Relaxed structures: GeO2

In GeO2, one Ge atom in 16 was replaced by Na, Rh or Ta. All runs used one cell of 48 atoms, in which the atoms and the lattice relaxed.

GeO2 (P42/mnm), relaxed in r2SCAN0 (our DFT code):
{"group": "P4_2/mnm", "cell": {"a": 4.37, "c": 2.845}, "sites": [["Ge", "2a", 0, 0, 0], ["O", "4g", 0.1943, 0.1943, 0.5]]}

Na substituting for Ge in GeO2 (P42/mnm), 1 in 16, spin-polarized, relaxed in r2SCAN (our DFT code):
{"group": "Fmmm", "cell": {"a": 11.55, "b": 12.555, "c": 12.631}, "sites": [["Ge", "4b", 0, 0, 0.5], ["Ge", "8c", 0, 0.25, 0.25], ["Ge", "8f", 0.25, 0.25, 0.25], ["Ge", "8g", 0.2477, 0, 0.5], ["Ge", "16n", 0.1231, 0, 0.2529], ["Ge", "16o", 0.1256, 0.2475, 0.5], ["Na", "4a", 0, 0, 0], ["O", "8i", 0, 0, 0.1651], ["O", "8i", 0, 0, 0.3534], ["O", "16j", 0.25, 0.25, 0.0983], ["O", "16m", 0, 0.2472, 0.0962], ["O", "16n", 0.2487, 0, 0.1534], ["O", "16o", 0.1237, 0.0971, 0.5], ["O", "16o", 0.1416, 0.1049, 0], ["O", "32p", 0.1253, 0.1538, 0.2526]]}

Na substituting for Ge in GeO2 (P42/mnm), 1 in 16, spin-polarized, relaxed in PBEsol (our DFT code) (doubtful):
{"group": "Fmmm", "cell": {"a": 11.611, "b": 12.574, "c": 12.7}, "sites": [["Ge", "4b", 0, 0, 0.5], ["Ge", "8c", 0, 0.25, 0.25], ["Ge", "8f", 0.25, 0.25, 0.25], ["Ge", "8g", 0.2492, 0, 0.5], ["Ge", "16n", 0.1236, 0, 0.2527], ["Ge", "16o", 0.1251, 0.2495, 0.5], ["Na", "4a", 0, 0, 0], ["O", "8i", 0, 0, 0.1655], ["O", "8i", 0, 0, 0.3533], ["O", "16j", 0.25, 0.25, 0.0984], ["O", "16m", 0, 0.2479, 0.0964], ["O", "16n", 0.2497, 0, 0.1542], ["O", "16o", 0.1238, 0.0975, 0.5], ["O", "16o", 0.142, 0.1049, 0], ["O", "32p", 0.1253, 0.1539, 0.2522]]}

Na substituting for Ge in GeO2 (P42/mnm), 1 in 16, spin-polarized, relaxed in r2SCAN0 (our DFT code):
{"group": "Fmmm", "cell": {"a": 11.434, "b": 12.488, "c": 12.512}, "sites": [["Ge", "4b", 0, 0, 0.5], ["Ge", "8c", 0, 0.25, 0.25], ["Ge", "8f", 0.25, 0.25, 0.25], ["Ge", "8g", 0.2453, 0, 0.5], ["Ge", "16n", 0.1257, 0, 0.2552], ["Ge", "16o", 0.1229, 0.2475, 0.5], ["Na", "4a", 0, 0, 0], ["O", "8h", 0, 0.1462, 0.5], ["O", "8h", 0, 0.165, 0], ["O", "16k", 0.25, 0.0976, 0.25], ["O", "16m", 0, 0.0958, 0.2472], ["O", "16n", 0.1234, 0, 0.4033], ["O", "16n", 0.142, 0, 0.1048], ["O", "16o", 0.2488, 0.1526, 0], ["O", "32p", 0.1254, 0.2474, 0.3462]]}

Na substituting for Ge in GeO2 (P42/mnm), 1 in 16, spin-polarized, relaxed in HSE06 (our DFT code):
{"group": "Fmmm", "cell": {"a": 11.512, "b": 12.609, "c": 12.612}, "sites": [["Ge", "4b", 0, 0, 0.5], ["Ge", "8c", 0, 0.25, 0.25], ["Ge", "8f", 0.25, 0.25, 0.25], ["Ge", "8g", 0.2455, 0, 0.5], ["Ge", "16n", 0.1228, 0, 0.2529], ["Ge", "16o", 0.1257, 0.2452, 0.5], ["Na", "4a", 0, 0, 0], ["O", "8i", 0, 0, 0.1656], ["O", "8i", 0, 0, 0.3538], ["O", "16j", 0.25, 0.25, 0.0974], ["O", "16m", 0, 0.247, 0.0955], ["O", "16n", 0.2488, 0, 0.1531], ["O", "16o", 0.1234, 0.0966, 0.5], ["O", "16o", 0.1424, 0.1047, 0], ["O", "32p", 0.1254, 0.1542, 0.2527]]}

Rh substituting for Ge in GeO2 (P42/mnm), 1 in 16, spin-polarized, relaxed in r2SCAN (our DFT code):
{"group": "Fmmm", "cell": {"a": 11.551, "b": 12.483, "c": 12.492}, "sites": [["Ge", "4b", 0, 0, 0.5], ["Ge", "8c", 0, 0.25, 0.25], ["Ge", "8f", 0.25, 0.25, 0.25], ["Ge", "8g", 0.2477, 0, 0.5], ["Ge", "16n", 0.1258, 0, 0.2513], ["Ge", "16o", 0.1253, 0.2498, 0.5], ["O", "8i", 0, 0, 0.1555], ["O", "8i", 0, 0, 0.3472], ["O", "16j", 0.25, 0.25, 0.0974], ["O", "16m", 0, 0.2487, 0.0968], ["O", "16n", 0.2498, 0, 0.3467], ["O", "16o", 0.1237, 0.0971, 0.5], ["O", "16o", 0.132, 0.0991, 0], ["O", "32p", 0.1248, 0.153, 0.2503], ["Rh", "4a", 0, 0, 0]]}

Rh substituting for Ge in GeO2 (P42/mnm), 1 in 16, spin-polarized, relaxed in PBEsol (our DFT code):
{"group": "Fmmm", "cell": {"a": 11.605, "b": 12.528, "c": 12.534}, "sites": [["Ge", "4b", 0, 0, 0.5], ["Ge", "8c", 0, 0.25, 0.25], ["Ge", "8f", 0.25, 0.25, 0.25], ["Ge", "8g", 0.2477, 0, 0.5], ["Ge", "16n", 0.1257, 0, 0.251], ["Ge", "16o", 0.1252, 0.2499, 0], ["O", "8i", 0, 0, 0.1548], ["O", "8i", 0, 0, 0.3467], ["O", "16j", 0.25, 0.25, 0.0972], ["O", "16m", 0, 0.2488, 0.0967], ["O", "16n", 0.2498, 0, 0.3466], ["O", "16o", 0.1237, 0.0969, 0.5], ["O", "16o", 0.131, 0.0985, 0], ["O", "32p", 0.1248, 0.1532, 0.2502], ["Rh", "4a", 0, 0, 0]]}

Rh substituting for Ge in GeO2 (P42/mnm), 1 in 16, spin-polarized, relaxed in r2SCAN0 (our DFT code):
{"group": "Fmmm", "cell": {"a": 11.447, "b": 12.368, "c": 12.375}, "sites": [["Ge", "4b", 0, 0, 0.5], ["Ge", "8c", 0, 0.25, 0.25], ["Ge", "8f", 0.25, 0.25, 0.25], ["Ge", "8g", 0.2478, 0, 0.5], ["Ge", "16n", 0.1258, 0, 0.2513], ["Ge", "16o", 0.1253, 0.2498, 0.5], ["O", "8i", 0, 0, 0.1551], ["O", "8i", 0, 0, 0.3473], ["O", "16j", 0.25, 0.25, 0.0976], ["O", "16m", 0, 0.2487, 0.0969], ["O", "16n", 0.2498, 0, 0.3469], ["O", "16o", 0.1238, 0.0972, 0.5], ["O", "16o", 0.1318, 0.0991, 0], ["O", "32p", 0.1248, 0.1529, 0.2503], ["Rh", "4a", 0, 0, 0]]}

Rh substituting for Ge in GeO2 (P42/mnm), 1 in 16, spin-polarized, relaxed in HSE06 (our DFT code):
{"group": "Fmmm", "cell": {"a": 11.516, "b": 12.473, "c": 12.479}, "sites": [["Ge", "4b", 0, 0, 0.5], ["Ge", "8c", 0, 0.25, 0.25], ["Ge", "8f", 0.25, 0.25, 0.25], ["Ge", "8g", 0.2478, 0, 0.5], ["Ge", "16n", 0.1258, 0, 0.2511], ["Ge", "16o", 0.1253, 0.25, 0], ["O", "8i", 0, 0, 0.1547], ["O", "8i", 0, 0, 0.3467], ["O", "16j", 0.25, 0.25, 0.0972], ["O", "16m", 0, 0.2488, 0.0966], ["O", "16n", 0.2498, 0, 0.3465], ["O", "16o", 0.1238, 0.0969, 0.5], ["O", "16o", 0.1314, 0.0986, 0], ["O", "32p", 0.1248, 0.1532, 0.2502], ["Rh", "4a", 0, 0, 0]]}

Ta substituting for Ge in GeO2 (P42/mnm), 1 in 16, relaxed in r2SCAN (our DFT code):
{"group": "Fmmm", "cell": {"a": 11.62, "b": 12.533, "c": 12.574}, "sites": [["Ge", "4b", 0, 0, 0.5], ["Ge", "8c", 0, 0.25, 0.25], ["Ge", "8f", 0.25, 0.25, 0.25], ["Ge", "8g", 0.245, 0, 0.5], ["Ge", "16n", 0.1259, 0, 0.2541], ["Ge", "16o", 0.1258, 0.2486, 0.5], ["O", "8i", 0, 0, 0.1586], ["O", "8i", 0, 0, 0.3493], ["O", "16j", 0.25, 0.25, 0.0973], ["O", "16m", 0, 0.2477, 0.0965], ["O", "16n", 0.2492, 0, 0.153], ["O", "16o", 0.1229, 0.0972, 0.5], ["O", "16o", 0.1323, 0.0993, 0], ["O", "32p", 0.1249, 0.1529, 0.2508], ["Ta", "4a", 0, 0, 0]]}

Ta substituting for Ge in GeO2 (P42/mnm), 1 in 16, relaxed in PBEsol (our DFT code):
{"group": "Fmmm", "cell": {"a": 11.676, "b": 12.612, "c": 12.621}, "sites": [["Ge", "4b", 0, 0, 0.5], ["Ge", "8c", 0, 0.25, 0.25], ["Ge", "8f", 0.25, 0.25, 0.25], ["Ge", "8g", 0.2455, 0, 0.5], ["Ge", "16n", 0.1259, 0, 0.2541], ["Ge", "16o", 0.1257, 0.2477, 0.5], ["O", "8i", 0, 0, 0.1579], ["O", "8i", 0, 0, 0.3491], ["O", "16j", 0.25, 0.25, 0.097], ["O", "16m", 0, 0.2481, 0.0963], ["O", "16n", 0.2487, 0, 0.1528], ["O", "16o", 0.1233, 0.0968, 0.5], ["O", "16o", 0.1304, 0.099, 0], ["O", "32p", 0.1249, 0.1529, 0.2507], ["Ta", "4a", 0, 0, 0]]}

Ta substituting for Ge in GeO2 (P42/mnm), 1 in 16, relaxed in vdW-DF3-opt1 (Quantum ESPRESSO):
{"group": "Fmmm", "cell": {"a": 11.725, "b": 12.642, "c": 12.643}, "sites": [["Ge", "4b", 0, 0, 0.5], ["Ge", "8c", 0, 0.25, 0.25], ["Ge", "8f", 0.25, 0.25, 0.25], ["Ge", "8g", 0.2456, 0, 0.5], ["Ge", "16n", 0.1257, 0, 0.2526], ["Ge", "16o", 0.1259, 0.2457, 0.5], ["O", "8h", 0, 0.1507, 0.5], ["O", "8h", 0, 0.1578, 0], ["O", "16k", 0.25, 0.0971, 0.25], ["O", "16m", 0, 0.0965, 0.2484], ["O", "16n", 0.1235, 0, 0.4033], ["O", "16n", 0.1299, 0, 0.0992], ["O", "16o", 0.2486, 0.1525, 0], ["O", "32p", 0.1249, 0.2493, 0.3472], ["Ta", "4a", 0, 0, 0]]}

Ta substituting for Ge in GeO2 (P42/mnm), 1 in 16, relaxed in HSE06 (our DFT code):
{"group": "Fmmm", "cell": {"a": 11.589, "b": 12.529, "c": 12.561}, "sites": [["Ge", "4b", 0, 0, 0.5], ["Ge", "8c", 0, 0.25, 0.25], ["Ge", "8f", 0.25, 0.25, 0.25], ["Ge", "8g", 0.2453, 0, 0.5], ["Ge", "16n", 0.1259, 0, 0.254], ["Ge", "16o", 0.1259, 0.2485, 0.5], ["O", "8i", 0, 0, 0.1586], ["O", "8i", 0, 0, 0.3491], ["O", "16j", 0.25, 0.25, 0.0973], ["O", "16m", 0, 0.2478, 0.0963], ["O", "16n", 0.2493, 0, 0.1532], ["O", "16o", 0.1231, 0.0969, 0.5], ["O", "16o", 0.1327, 0.0991, 0], ["O", "32p", 0.1248, 0.153, 0.2508], ["Ta", "4a", 0, 0, 0]]}
